Relaxed structures: Na4AgF3Br2

A uniaxial stress strained Na4AgF3Br2 along [010]. Positive strain is tensile. Indices refer to the conventional cell of the ordered crystal (Immm). The atoms and the rest of the lattice relaxed, so that the only stress is the imposed one.

Na4AgF3Br2 (Immm), -2% uniaxial strain along [010], relaxed in PBEsol:
{"group": "Immm", "cell": {"a": 3.604, "b": 5.359, "c": 18.664}, "sites": [["Ag", "2a", 0, 0, 0], ["Br", "4j", 0, 0.5, 0.196], ["F", "2d", 0, 0.5, 0], ["F", "4j", 0, 0.5, 0.4131], ["Na", "4i", 0, 0, 0.1719], ["Na", "4i", 0, 0, 0.4204]]}

Na4AgF3Br2 (Immm), -1% uniaxial strain along [010], relaxed in PBEsol:
{"group": "Immm", "cell": {"a": 3.598, "b": 5.414, "c": 18.615}, "sites": [["Ag", "2a", 0, 0, 0], ["Br", "4j", 0, 0.5, 0.196], ["F", "2d", 0, 0.5, 0], ["F", "4j", 0, 0.5, 0.4129], ["Na", "4i", 0, 0, 0.1724], ["Na", "4i", 0, 0, 0.4205]]}

Na4AgF3Br2 (Immm), +1% uniaxial strain along [010], relaxed in PBEsol:
{"group": "Immm", "cell": {"a": 3.587, "b": 5.523, "c": 18.525}, "sites": [["Ag", "2a", 0, 0, 0], ["Br", "4j", 0, 0.5, 0.1962], ["F", "2d", 0, 0.5, 0], ["F", "4j", 0, 0.5, 0.4127], ["Na", "4i", 0, 0, 0.1732], ["Na", "4i", 0, 0, 0.4206]]}

Na4AgF3Br2 (Immm), +2% uniaxial strain along [010], relaxed in PBEsol:
{"group": "Immm", "cell": {"a": 3.582, "b": 5.578, "c": 18.484}, "sites": [["Ag", "2a", 0, 0, 0], ["Br", "4j", 0, 0.5, 0.1963], ["F", "2d", 0, 0.5, 0], ["F", "4j", 0, 0.5, 0.4126], ["Na", "4i", 0, 0, 0.1735], ["Na", "4i", 0, 0, 0.4206]]}

Na4AgF3Br2 (Immm), +2% uniaxial strain along [010], other dimensions held, relaxed in PBEsol:
{"group": "Immm", "cell": {"a": 3.593, "b": 5.578, "c": 18.569}, "sites": [["Ag", "2a", 0, 0, 0], ["Br", "4j", 0, 0.5, 0.196], ["F", "2d", 0, 0.5, 0], ["F", "4j", 0, 0.5, 0.4129], ["Na", "4i", 0, 0, 0.1734], ["Na", "4i", 0, 0, 0.4207]]}
